Relaxed structures: Zr5Ga2Sb

One point defect at a time was put into Zr5Ga2Sb: Ga vacancy; Ga-on-Sb antisite; Ga interstitial. The perfect cell has 32 atoms. Its lattice was held, and the atoms relaxed.

A neutral Ga vacancy in Zr5Ga2Sb (Fmmm), 32-atom cell, relaxed in r2SCAN:
{"group": "Amm2", "cell": {"a": 10.281, "b": 12.621, "c": 10.281}, "sites": [["Ga", "2a", 0, 0, 0.1054], ["Ga", "2b", 0.5, 0, 0.6114], ["Ga", "2b", 0.5, 0, 0.883], ["Ga", "4c", 0.133, 0, 0.751], ["Ga", "4c", 0.3656, 0, 0.2523], ["Sb", "8f", 0.2504, 0.2497, 0.4993], ["Zr", "4c", 0.2394, 0, 0.4988], ["Zr", "4c", 0.251, 0, 0.9987], ["Zr", "4d", 0, 0.155, 0.907], ["Zr", "4d", 0, 0.1574, 0.6074], ["Zr", "4e", 0.5, 0.1483, 0.0917], ["Zr", "4e", 0.5, 0.1494, 0.4128], ["Zr", "8f", 0.1579, 0.1439, 0.2474], ["Zr", "8f", 0.3382, 0.149, 0.7473]]}

A neutral Ga vacancy in Zr5Ga2Sb (Fmmm), 32-atom cell, relaxed in PBEsol:
{"group": "Amm2", "cell": {"a": 10.187, "b": 12.458, "c": 10.186}, "sites": [["Ga", "2a", 0, 0, 0.1058], ["Ga", "2b", 0.5, 0, 0.6115], ["Ga", "2b", 0.5, 0, 0.8828], ["Ga", "4c", 0.1338, 0, 0.7515], ["Ga", "4c", 0.3657, 0, 0.2523], ["Sb", "8f", 0.2502, 0.2497, 0.4993], ["Zr", "4c", 0.2388, 0, 0.4987], ["Zr", "4c", 0.2512, 0, 0.9991], ["Zr", "4d", 0, 0.1551, 0.9069], ["Zr", "4d", 0, 0.1575, 0.6063], ["Zr", "4e", 0.5, 0.1492, 0.0911], ["Zr", "4e", 0.5, 0.1501, 0.4126], ["Zr", "8f", 0.1573, 0.1449, 0.2477], ["Zr", "8f", 0.3384, 0.1501, 0.7475]]}

A neutral Ga-on-Sb antisite in Zr5Ga2Sb (Fmmm), 32-atom cell, relaxed in r2SCAN:
{"group": "C222", "cell": {"a": 10.281, "b": 12.621, "c": 10.281}, "sites": [["Ga", "2a", 0, 0, 0], ["Ga", "4k", 0.25, 0.25, 0.1143], ["Ga", "4k", 0.25, 0.25, 0.3833], ["Ga", "8l", 0.1159, 0.2517, 0.7506], ["Sb", "2b", 0, 0.5, 0], ["Sb", "2c", 0, 0.5, 0.5], ["Sb", "2d", 0, 0, 0.5], ["Zr", "4g", 0, 0.2491, 0], ["Zr", "4h", 0, 0.2494, 0.5], ["Zr", "8l", 0.0872, 0.1009, 0.2438], ["Zr", "8l", 0.0904, 0.3989, 0.2505], ["Zr", "8l", 0.2434, 0.0992, 0.9105], ["Zr", "8l", 0.2497, 0.398, 0.5899]]}

A neutral Ga-on-Sb antisite in Zr5Ga2Sb (Fmmm), 32-atom cell, relaxed in PBEsol:
{"group": "C222", "cell": {"a": 10.186, "b": 12.458, "c": 10.187}, "sites": [["Ga", "2a", 0, 0, 0], ["Ga", "4k", 0.25, 0.25, 0.1146], ["Ga", "4k", 0.25, 0.25, 0.383], ["Ga", "8l", 0.116, 0.2516, 0.7507], ["Sb", "2b", 0, 0.5, 0], ["Sb", "2c", 0, 0.5, 0.5], ["Sb", "2d", 0, 0, 0.5], ["Zr", "4g", 0, 0.2485, 0], ["Zr", "4h", 0, 0.2495, 0.5], ["Zr", "8l", 0.0872, 0.0998, 0.2441], ["Zr", "8l", 0.0904, 0.3999, 0.2504], ["Zr", "8l", 0.2438, 0.0982, 0.9107], ["Zr", "8l", 0.2498, 0.3988, 0.5898]]}

A neutral Ga interstitial in Zr5Ga2Sb (Fmmm), 32-atom cell, relaxed in r2SCAN:
33
Lattice="-3.6349 -3.6349 -6.3104 -3.6349 -3.6349 6.3104 -7.2699 7.2699 0" pbc="T T T"
Zr -4.965 -1.33 -4.719
Zr -9.635 1.27 -4.291
Sb -3.612 -3.607 -3.136
Sb -7.242 0.023 -3.136
Ga -3.607 0.028 -3.013
Zr -6.013 -2.378 -1.866
Zr -9.721 -1.126 -1.879
Zr -12.031 1.184 -1.879
Zr -8.383 2.522 -1.742
Zr -2.089 -1.488 -1.633
Zr -5.123 1.546 -1.633
Ga -6.286 -4.56 -0.097
Ga -8.195 -2.652 -0.097
Ga -4.492 -0.857 -0.143
Ga -2.72 0.915 -0.144
Zr -10.878 -3.598 0.018
Zr -14.502 0.027 0.018
Zr -7.249 0.032 0.018
Zr -10.873 3.656 0.018
Ga -11.83 -0.925 0.09
Ga -9.922 0.983 0.09
Ga -6.353 2.777 0.29
Ga -8.128 4.551 0.29
Zr -5.882 -2.247 1.593
Zr -9.611 -1.236 1.827
Zr -12.141 1.294 1.827
Zr -2.481 -1.096 1.868
Zr -4.731 1.154 1.868
Zr -8.482 2.423 2.019
Sb -3.605 -3.6 3.175
Sb -7.235 0.03 3.175
Zr -4.833 -1.198 4.445
Zr -9.733 1.171 4.568

A neutral Ga interstitial in Zr5Ga2Sb (Fmmm), 32-atom cell, relaxed in PBEsol:
33
Lattice="-3.6012 -3.6012 -6.2288 -3.6012 -3.6012 6.2288 -7.2031 7.2031 0" pbc="T T T"
Zr -4.914 -1.312 -4.657
Zr -9.523 1.282 -4.222
Sb -3.583 -3.566 -3.1
Sb -7.167 0.019 -3.1
Ga -3.574 0.028 -2.925
Zr -5.968 -2.366 -1.868
Zr -9.629 -1.117 -1.878
Zr -11.922 1.176 -1.878
Zr -8.304 2.501 -1.706
Zr -2.037 -1.507 -1.615
Zr -5.108 1.565 -1.615
Ga -4.452 -0.851 -0.167
Ga -2.693 0.908 -0.167
Ga -6.227 -4.519 -0.102
Ga -8.12 -2.626 -0.102
Zr -10.78 -3.563 0.014
Zr -14.368 0.025 0.014
Zr -7.183 0.034 0.014
Zr -10.771 3.622 0.014
Ga -11.712 -0.907 0.082
Ga -9.839 0.966 0.082
Ga -6.297 2.754 0.331
Ga -8.051 4.507 0.331
Zr -5.833 -2.232 1.573
Zr -9.522 -1.224 1.809
Zr -2.468 -1.076 1.849
Zr -4.677 1.134 1.849
Zr -12.029 1.283 1.809
Zr -8.426 2.378 2.006
Sb -3.579 -3.562 3.129
Sb -7.163 0.022 3.129
Zr -4.778 -1.177 4.361
Zr -9.645 1.159 4.522
